Relaxed structures: Rb2MnTe2

Hydrostatic pressure was applied to Rb2MnTe2. The atoms and the lattice relaxed at each pressure.

Rb2MnTe2 (Ibam), at 2 GPa, spin-polarized, relaxed in PBEsol (GPAW):
{"group": "Ibam", "cell": {"a": 7.306, "b": 14.113, "c": 6.8}, "sites": [["Mn", "4a", 0, 0, 0.25], ["Rb", "8j", 0.1744, 0.3562, 0.5], ["Te", "8j", 0.1945, 0.1074, 0.5]]}

Rb2MnTe2 (Ibam), at 4 GPa, spin-polarized, relaxed in PBEsol (GPAW):
{"group": "Ibam", "cell": {"a": 7.155, "b": 13.817, "c": 6.663}, "sites": [["Mn", "4a", 0, 0, 0.25], ["Rb", "8j", 0.1732, 0.3569, 0.5], ["Te", "8j", 0.1967, 0.11, 0.5]]}

Rb2MnTe2 (Ibam), at 8 GPa, spin-polarized, relaxed in PBEsol (GPAW):
{"group": "Ibam", "cell": {"a": 7.002, "b": 13.299, "c": 6.439}, "sites": [["Mn", "4a", 0, 0, 0.25], ["Rb", "8j", 0.1644, 0.3635, 0.5], ["Te", "8j", 0.1921, 0.1177, 0.5]]}
